Relaxed structures: Y2Si2O7

The amount of Al in Y2Si2O7 was varied, by putting it in place of one Si atom in cells of 33 and 22 atoms. In each cell the atoms and the lattice relaxed.

Al substituting for Si in Y2Si2O7 (C2/m), 16.7% Al, spin-polarized, relaxed in PBEsol (GPAW):
33
Lattice="-5.8191 0 -4.6631 -4.3909 4.5386 4.7226 4.3909 4.5386 -4.7226" pbc="T T T"
Si -0.302 4.539 -7.491
O -1.873 4.539 -6.982
Si -3.488 4.539 -6.608
O 0.596 4.539 -6.103
O -3.798 3.184 -5.717
O -3.798 5.893 -5.717
Y -2.412 1.779 -4.711
Y -2.412 7.298 -4.711
O -4.416 1.36 -3.664
O -1.038 3.192 -3.681
O -1.038 5.886 -3.681
O -4.416 7.717 -3.664
O 1.519 4.539 -3.371
O -5.341 4.539 -3.298
Si -1.325 4.539 -2.768
O -2.914 4.539 -2.326
Si -4.499 4.539 -1.891
O -0.491 4.539 -1.353
O -7.363 4.539 -1.299
O -4.8 3.183 -0.99
O -4.8 5.894 -0.99
O -1.431 1.485 -0.93
O -1.431 7.592 -0.93
Y -3.377 1.766 0.043
Y -0.007 2.805 -0.01
Y -0.007 6.272 -0.01
Y -3.377 7.311 0.043
O -2.002 3.179 1.054
O -2.002 5.898 1.054
O -6.34 4.539 1.295
Si -2.322 4.539 1.913
O -3.91 4.539 2.316
Al -5.582 4.539 2.901

Al substituting for Si in Y2Si2O7 (C2/m), 25% Al, spin-polarized, relaxed in PBEsol (GPAW):
22
Lattice="6.8041 0 -0.0552 -2.4041 -4.547 -4.7017 -2.4041 4.547 -4.7017" pbc="T T T"
O -0.936 0 -8.175
Si -3.687 0 -7.479
O 1.54 0 -7.084
Al -0.161 0 -6.584
O -2.859 0 -6.047
O 3.039 -3.19 -5.774
O 3.039 3.19 -5.774
O -0.464 -1.471 -5.678
O -0.464 1.471 -5.678
Y 0.994 -2.793 -4.782
Y 0.994 2.793 -4.782
Y -2.383 -1.78 -4.66
Y -2.383 1.78 -4.66
O -0.982 -3.191 -3.657
O 2.368 -1.355 -3.748
O 2.368 1.355 -3.748
O -0.982 3.191 -3.657
O 4.886 0 -3.387
Si 2.081 0 -2.85
O 0.499 0 -2.385
Si 5.726 0 -1.97
O 2.914 0 -1.43
